Monoclinic LaYTa2O8 from first principles

This crystal was built from YTaO4 (P2/c) by making a 2 + 2 superlattice of Y and La (010) planes.

We optimised the atoms and lattice with plane-wave HSE06 in VASP, keeping the symmetry. For comparison we relaxed it with r2SCAN (VASP) and the machine-learned potential SevenNet-0.

Computing times, on virtual CPUs of a shared AMD EPYC server
Method | k-points | One run
HSE06 (VASP) | 3×3×2 | 75 min on 16 CPUs
r2SCAN (VASP) | 4×4×2 | 2.9 min on 16 CPUs
r2SCAN-L (VASP) | 4×4×2 | 24 min on 6 CPUs
CAM-B3LYP (VASP) | 2×2×1 | 6.6 min on 12 CPUs
SevenNet-0 | n/a | under 1 s on 1 CPU
One run is the wall time to compute the 24-atom cell from scratch, at fixed geometry with those k-points, plus any analysis of its bands, orbitals and charges, which differs between methods. Semilocal runs correct the energies, forces and stresses of HSE06 (VASP) for a coarse k-mesh, and a single run's time leaves them out.

The HSE06 k-mesh is coarse, which can put its gap about 0.05 eV off.

data_LaYTa2O8
_symmetry_space_group_name_H-M 'P2/c'
_symmetry_Int_Tables_number 13
_cell_length_a 5.202
_cell_length_b 11.249
_cell_length_c 5.383
_cell_angle_alpha 90
_cell_angle_beta 96.54
_cell_angle_gamma 90
loop_
_atom_site_label
_atom_site_fract_x
_atom_site_fract_y
_atom_site_fract_z
O1 0.2521 0.2047 0.1211
O2 0.2545 0.6963 0.0988
O3 0.7215 0.0299 0.0037
O4 0.2761 0.4625 0.0077
La1 0 0.1367 0.75
Y1 0 0.3657 0.25
Ta1 0.5 0.0937 0.25
Ta2 0.5 0.59 0.25

Property | HSE06 | r2SCAN | SevenNet-0
Band gap (eV) | 5.58 | 4.43 | n/a
Formation energy (eV/atom) | −3.416 | −3.572 | −3.294
Volume per atom (Å³) | 13.04 | 13.08 | 13.44
Bulk modulus (GPa) | n/a | n/a | 120
Harmonic-mean electron mass (m_e) | n/a | 1.905 | n/a
Harmonic-mean hole mass (m_e) | n/a | 2.19 | n/a

In HSE06 the gap is indirect; the valence edge is mainly O p. CAM-B3LYP typically makes a semiconductor's gap 2.5 eV too wide. The hybrid CAM-B3LYP in the program VASP disagrees on the band gap, giving 8.85 eV.

At 0 K, SevenNet-0 finds no imaginary vibration at the zone centre.